Relaxed structures: PbBi2Sb2Te7

In PbBi2Sb2Te7, every Pb atom was replaced by Cd or Sn. Each began in the structure of PbBi2Sb2Te7, and the atoms and the lattice relaxed within its symmetry.

CdBi2Sb2Te7 (P3m1), held on the lattice of PbBi2Sb2Te7, relaxed in rev-vdW-DF2 (VASP):
{"group": "P3m1", "cell": {"a": 4.409, "c": 24.075}, "sites": [["Bi", "1b", "1/3", "2/3", 0.3452], ["Bi", "1c", "2/3", "1/3", 0.9157], ["Cd", "1a", 0, 0, 0.5024], ["Sb", "1b", "1/3", "2/3", 0.0833], ["Sb", "1c", "2/3", "1/3", 0.6548], ["Te", "1a", 0, 0, 0.0017], ["Te", "1a", 0, 0, 0.2729], ["Te", "1a", 0, 0, 0.7238], ["Te", "1b", "1/3", "2/3", 0.5724], ["Te", "1b", "1/3", "2/3", 0.8426], ["Te", "1c", "2/3", "1/3", 0.1531], ["Te", "1c", "2/3", "1/3", 0.4322]]}
